Relaxed structures: Pb2HfTiO6

In Pb2HfTiO6, one Hf atom in 4 was replaced by Zr or Nb. All runs used one cell of 40 atoms, in which the atoms and the lattice relaxed.

Pb2HfTiO6 (Amm2), relaxed in PBE (VASP):
{"group": "Amm2", "cell": {"a": 8.006, "b": 5.811, "c": 5.982}, "sites": [["Hf", "2a", 0, 0, 0.5022], ["O", "4c", 0.2604, 0, 0.4627], ["O", "4d", 0, 0.2386, 0.2256], ["O", "4e", 0.5, 0.2492, 0.7174], ["Pb", "4c", 0.2581, 0, 0.0582], ["Ti", "2b", 0.5, 0, 0.5297]]}

Zr substituting for Hf in Pb2HfTiO6 (Amm2), 1 in 4, relaxed in PBE (VASP):
{"group": "Fmm2", "cell": {"a": 11.642, "b": 16.014, "c": 12.001}, "sites": [["Hf", "4a", 0, 0, 0.751], ["Hf", "8d", 0.2498, 0, 0.5013], ["O", "8c", 0, 0.1301, 0.7312], ["O", "8c", 0, 0.1312, 0.2305], ["O", "8d", 0.119, 0, 0.1113], ["O", "8d", 0.1195, 0, 0.6129], ["O", "8d", 0.1305, 0, 0.8625], ["O", "8d", 0.1316, 0, 0.3633], ["O", "16e", 0.1246, 0.2499, 0.8584], ["O", "16e", 0.1256, 0.2494, 0.6085], ["O", "16e", 0.2497, 0.1302, 0.9811], ["Pb", "8c", 0, 0.1281, 0.0295], ["Pb", "8c", 0, 0.1297, 0.53], ["Pb", "16e", 0.2487, 0.1294, 0.7798], ["Ti", "8b", 0.25, 0.25, 0.0152], ["Ti", "8c", 0, 0.2499, 0.7651], ["Zr", "4a", 0, 0, 0.2526]]}

Nb substituting for Hf in Pb2HfTiO6 (Amm2), 1 in 4, spin-polarized, relaxed in PBE (VASP):
{"group": "Fmm2", "cell": {"a": 11.537, "b": 16.13, "c": 11.778}, "sites": [["Hf", "4a", 0, 0, 0.75], ["Hf", "8d", 0.2483, 0, 0.001], ["Nb", "4a", 0, 0, 0.2515], ["O", "8c", 0, 0.1262, 0.2375], ["O", "8c", 0, 0.1297, 0.7335], ["O", "8d", 0.1185, 0, 0.6118], ["O", "8d", 0.1186, 0, 0.1169], ["O", "8d", 0.1247, 0, 0.362], ["O", "8d", 0.1328, 0, 0.8622], ["O", "16e", 0.1239, 0.2485, 0.1108], ["O", "16e", 0.1262, 0.2493, 0.8601], ["O", "16e", 0.2492, 0.1293, 0.4836], ["Pb", "8c", 0, 0.1286, 0.5261], ["Pb", "8c", 0, 0.1323, 0.0267], ["Pb", "16e", 0.2468, 0.1319, 0.7761], ["Ti", "8b", 0.25, 0.25, 0.0105], ["Ti", "8c", 0, 0.2486, 0.2597]]}
